Relaxed structures: Co2MnGa

A uniaxial stress strained Co2MnGa along [110]. Positive strain is tensile. The atoms and the rest of the lattice relaxed, so that the only stress is the imposed one.

Co2MnGa (Fm-3m), spin-polarized, relaxed in HSE12 (doubtful):
{"group": "Fm-3m", "cell": {"a": 6.049}, "sites": [["Co", "8c", 0.25, 0.25, 0.25], ["Ga", "4b", 0, 0, 0.5], ["Mn", "4a", 0, 0, 0]]}

Co2MnGa (Fm-3m), -0.8% uniaxial strain along [110], spin-polarized, relaxed in r2SCAN:
{"group": "Immm", "cell": {"a": 3.982, "b": 4.01, "c": 5.707}, "sites": [["Co", "4j", 0, 0.5, 0.25], ["Ga", "2c", 0, 0, 0.5], ["Mn", "2a", 0, 0, 0]]}

Co2MnGa (Fm-3m), -0.8% uniaxial strain along [110], spin-polarized, relaxed in HSE06 (doubtful):
{"group": "Immm", "cell": {"a": 4.211, "b": 4.239, "c": 6.034}, "sites": [["Co", "4j", 0, 0.5, 0.2498], ["Ga", "2c", 0, 0, 0.5], ["Mn", "2a", 0, 0, 0]]}

Co2MnGa (Fm-3m), +0.8% uniaxial strain along [110], spin-polarized, relaxed in r2SCAN:
{"group": "Immm", "cell": {"a": 4.019, "b": 4.046, "c": 5.647}, "sites": [["Co", "4j", 0, 0.5, 0.25], ["Ga", "2c", 0, 0, 0.5], ["Mn", "2a", 0, 0, 0]]}

Co2MnGa (Fm-3m), +0.8% uniaxial strain along [110], spin-polarized, relaxed in PBEsol:
{"group": "Immm", "cell": {"a": 3.991, "b": 4.015, "c": 5.595}, "sites": [["Co", "4j", 0, 0.5, 0.2501], ["Ga", "2c", 0, 0, 0.5], ["Mn", "2a", 0, 0, 0]]}

Co2MnGa (Fm-3m), +0.8% uniaxial strain along [110], spin-polarized, relaxed in HSE06 (doubtful):
{"group": "Immm", "cell": {"a": 4.252, "b": 4.279, "c": 5.973}, "sites": [["Co", "4j", 0, 0.5, 0.2498], ["Ga", "2c", 0, 0, 0.5], ["Mn", "2a", 0, 0, 0]]}

Co2MnGa (Fm-3m), +1.6% uniaxial strain along [110], spin-polarized, relaxed in r2SCAN:
{"group": "Immm", "cell": {"a": 4.024, "b": 4.078, "c": 5.618}, "sites": [["Co", "4j", 0, 0.5, 0.25], ["Ga", "2c", 0, 0, 0.5], ["Mn", "2a", 0, 0, 0]]}

Co2MnGa (Fm-3m), +1.6% uniaxial strain along [110], spin-polarized, relaxed in PBEsol:
{"group": "Immm", "cell": {"a": 3.997, "b": 4.047, "c": 5.562}, "sites": [["Co", "4j", 0, 0.5, 0.2502], ["Ga", "2c", 0, 0, 0.5], ["Mn", "2a", 0, 0, 0]]}

Co2MnGa (Fm-3m), +1.6% uniaxial strain along [110], spin-polarized, relaxed in HSE06 (doubtful):
{"group": "Immm", "cell": {"a": 4.257, "b": 4.313, "c": 5.948}, "sites": [["Co", "4j", 0, 0.5, 0.2495], ["Ga", "2c", 0, 0, 0.5], ["Mn", "2a", 0, 0, 0]]}

Co2MnGa (Fm-3m), +1.6% uniaxial strain along [110], spin-polarized, relaxed in HSE12 (doubtful):
{"group": "Immm", "cell": {"a": 4.29, "b": 4.346, "c": 5.987}, "sites": [["Co", "4j", 0, 0.5, 0.2495], ["Ga", "2c", 0, 0, 0.5], ["Mn", "2a", 0, 0, 0]]}

Co2MnGa (Fm-3m), +1.6% uniaxial strain along [110], other dimensions held, spin-polarized, relaxed in r2SCAN:
{"group": "Immm", "cell": {"a": 4.014, "b": 4.078, "c": 5.677}, "sites": [["Co", "4j", 0, 0.5, 0.2499], ["Ga", "2c", 0, 0, 0.5], ["Mn", "2a", 0, 0, 0]]}

Co2MnGa (Fm-3m), +1.6% uniaxial strain along [110], other dimensions held, spin-polarized, relaxed in PBEsol:
{"group": "Immm", "cell": {"a": 3.983, "b": 4.047, "c": 5.633}, "sites": [["Co", "4j", 0, 0.5, 0.2502], ["Ga", "2c", 0, 0, 0.5], ["Mn", "2a", 0, 0, 0]]}

Co2MnGa (Fm-3m), +1.6% uniaxial strain along [110], other dimensions held, spin-polarized, relaxed in HSE06 (doubtful):
{"group": "Immm", "cell": {"a": 4.245, "b": 4.313, "c": 6.004}, "sites": [["Co", "4j", 0, 0.5, 0.2496], ["Ga", "2c", 0, 0, 0.5], ["Mn", "2a", 0, 0, 0]]}
